Relaxed structures: Fe7Co

In Fe7Co, every Fe atom was replaced by Mn, Ni or Ru. Each began in the structure of Fe7Co, and the atoms and the lattice relaxed within its symmetry.

Fe7Co (R-3m), spin-polarized, relaxed in PBEsol (our DFT code):
{"group": "R-3m", "cell": {"a": 3.953, "c": 19.379}, "sites": [["Co", "3b", 0, 0, 0.5], ["Fe", "3a", 0, 0, 0], ["Fe", "6c", 0, 0, 0.1251], ["Fe", "6c", 0, 0, 0.25], ["Fe", "6c", 0, 0, 0.3752]]}

Fe7Co (R-3m), spin-polarized, relaxed in BEEF-vdW (VASP):
{"group": "R-3m", "cell": {"a": 4.046, "c": 19.799}, "sites": [["Co", "3b", 0, 0, 0.5], ["Fe", "3a", 0, 0, 0], ["Fe", "6c", 0, 0, 0.1256], ["Fe", "6c", 0, 0, 0.2505], ["Fe", "6c", 0, 0, 0.3756]]}

Fe7Co (R-3m), spin-polarized, relaxed in HSE06 (our DFT code):
{"group": "R-3m", "cell": {"a": 4.093, "c": 20.093}, "sites": [["Co", "3b", 0, 0, 0.5], ["Fe", "3a", 0, 0, 0], ["Fe", "6c", 0, 0, 0.1278], ["Fe", "6c", 0, 0, 0.2539], ["Fe", "6c", 0, 0, 0.3771]]}

Ni7Co (R-3m), spin-polarized, unstable to distortion according to a learned potential, relaxed in BEEF-vdW (VASP):
{"group": "R-3m", "cell": {"a": 3.984, "c": 19.51}, "sites": [["Co", "3b", 0, 0, 0.5], ["Ni", "3a", 0, 0, 0], ["Ni", "6c", 0, 0, 0.1249], ["Ni", "6c", 0, 0, 0.2497], ["Ni", "6c", 0, 0, 0.3748]]}

Ru7Co (R-3m), spin-polarized, unstable to distortion according to a learned potential, relaxed in BEEF-vdW (VASP) (doubtful):
{"group": "R-3m", "cell": {"a": 4.275, "c": 21.288}, "sites": [["Co", "3b", 0, 0, 0.5], ["Ru", "3a", 0, 0, 0], ["Ru", "6c", 0, 0, 0.1306], ["Ru", "6c", 0, 0, 0.2658], ["Ru", "6c", 0, 0, 0.3907]]}

Ru7Co (R-3m), spin-polarized, unstable to distortion according to a learned potential, relaxed in r2SCAN (VASP) (doubtful):
{"group": "R-3m", "cell": {"a": 4.242, "c": 21.186}, "sites": [["Co", "3b", 0, 0, 0.5], ["Ru", "3a", 0, 0, 0], ["Ru", "6c", 0, 0, 0.1283], ["Ru", "6c", 0, 0, 0.2648], ["Ru", "6c", 0, 0, 0.3888]]}

Ni7Co (R-3m), held on the lattice of Fe7Co, spin-polarized, relaxed in PBEsol (our DFT code):
{"group": "R-3m", "cell": {"a": 3.953, "c": 19.379}, "sites": [["Co", "3b", 0, 0, 0.5], ["Ni", "3a", 0, 0, 0], ["Ni", "6c", 0, 0, 0.1248], ["Ni", "6c", 0, 0, 0.2495], ["Ni", "6c", 0, 0, 0.3747]]}

Ni7Co (R-3m), held on the lattice of Fe7Co, spin-polarized, relaxed in BEEF-vdW (VASP):
{"group": "R-3m", "cell": {"a": 4.045, "c": 19.797}, "sites": [["Co", "3b", 0, 0, 0.5], ["Ni", "3a", 0, 0, 0], ["Ni", "6c", 0, 0, 0.1249], ["Ni", "6c", 0, 0, 0.2497], ["Ni", "6c", 0, 0, 0.3748]]}

Ni7Co (R-3m), held on the lattice of Fe7Co, spin-polarized, relaxed in r2SCAN (VASP):
{"group": "R-3m", "cell": {"a": 4.032, "c": 19.729}, "sites": [["Co", "3b", 0, 0, 0.5], ["Ni", "3a", 0, 0, 0], ["Ni", "6c", 0, 0, 0.1251], ["Ni", "6c", 0, 0, 0.2509], ["Ni", "6c", 0, 0, 0.3751]]}

Ni7Co (R-3m), held on the lattice of Fe7Co, spin-polarized, relaxed in HSE06 (our DFT code) (doubtful):
{"group": "R-3m", "cell": {"a": 4.093, "c": 20.094}, "sites": [["Co", "3b", 0, 0, 0.5], ["Ni", "3a", 0, 0, 0], ["Ni", "6c", 0, 0, 0.1245], ["Ni", "6c", 0, 0, 0.2505], ["Ni", "6c", 0, 0, 0.3772]]}
